Crystal record: Ti2Ga2SnGe (P4mm)

The starting structure is that of MnGaGe (P4/nmm), with half of the Ge replaced by Sn and Mn replaced by Ti in one ordered arrangement.

Method
Structure relaxed by PBEsol in the program VASP. Relaxed separately: the machine-learned potential SevenNet-l3i5.

Computing times, on virtual CPUs of a shared server
Method | k-points | One run
PBEsol (VASP) | 9×9×6 | 3.6 min on 1 CPU
SevenNet-l3i5 | n/a | under 1 s on 1 CPU
One run is the wall time to compute the 6-atom cell from scratch, at fixed geometry with those k-points, plus any analysis of its bands, orbitals and charges, which differs between methods.

The density of states is a broadened average over interpolated bands, and can be 20% or more from the value at the Fermi level itself. The k-mesh alone can make changes of about 3% in the density of states, so its trend here is hardly resolved.

Structure
The crystal is tetragonal (P4mm). Its primitive cell in fractional coordinates:
a, b, c = 4.035, 4.035, 6.483 Å; α, β, γ = 90°, 90°, 90°
Ti 0 0.5 0.0086
Ti 0.5 0 0.0086
Ga 0 0 0.7
Ga 0.5 0.5 0.292
Ge 0 0 0.2971
Sn 0.5 0.5 0.6935

Properties
Property | Method and value
Formation energy (eV/atom) | PBEsol gives −0.375, SevenNet-l3i5 gives −0.396
Volume per atom (Å³) | PBEsol gives 17.59, SevenNet-l3i5 gives 17.97
Bulk modulus (GPa) | SevenNet-l3i5 gives 84
Density of states at E_F (states/eV per atom) | PBEsol gives 0.65

It has no band gap in PBEsol, and the states at the Fermi level are mainly Ti d.

Stability
At 0 K, SevenNet-l3i5 finds no imaginary vibration in a supercell of 48 atoms.